Relaxed structures: ZrCl3

In ZrCl3, every Zr atom was replaced by Ti, Sn or Hf. Each began in the structure of ZrCl3, and the atoms and the lattice relaxed within its symmetry.

ZrCl3 (P-31m), unstable to distortion according to a learned potential, relaxed in PBE+D3(BJ) (VASP):
{"group": "P-31m", "cell": {"a": 6.069, "c": 6.045}, "sites": [["Cl", "6k", 0, 0.3282, 0.2495], ["Zr", "2c", "1/3", "2/3", 0]]}

TiCl3 (P-31m), spin-polarized, relaxed in PBE+D3(BJ) (VASP):
{"group": "P-31m", "cell": {"a": 5.941, "c": 5.859}, "sites": [["Cl", "6k", 0, 0.3406, 0.2397], ["Ti", "2c", "1/3", "2/3", 0]]}

SnCl3 (P-31m), unstable to distortion according to a learned potential, relaxed in PBE+D3(BJ) (VASP):
{"group": "P-31m", "cell": {"a": 6.587, "c": 5.901}, "sites": [["Cl", "6k", 0, 0.3386, 0.2551], ["Sn", "2c", "1/3", "2/3", 0]]}

HfCl3 (P-31m), unstable to distortion according to a learned potential, relaxed in PBE+D3(BJ) (VASP):
{"group": "P-31m", "cell": {"a": 5.993, "c": 6.038}, "sites": [["Cl", "6k", 0, 0.328, 0.2474], ["Hf", "2c", "1/3", "2/3", 0]]}

TiCl3 (P-31m), held on the lattice of ZrCl3, spin-polarized, relaxed in PBE+D3(BJ) (VASP):
{"group": "P-31m", "cell": {"a": 6.069, "c": 6.045}, "sites": [["Cl", "6k", 0, 0.3477, 0.2309], ["Ti", "2c", "1/3", "2/3", 0]]}
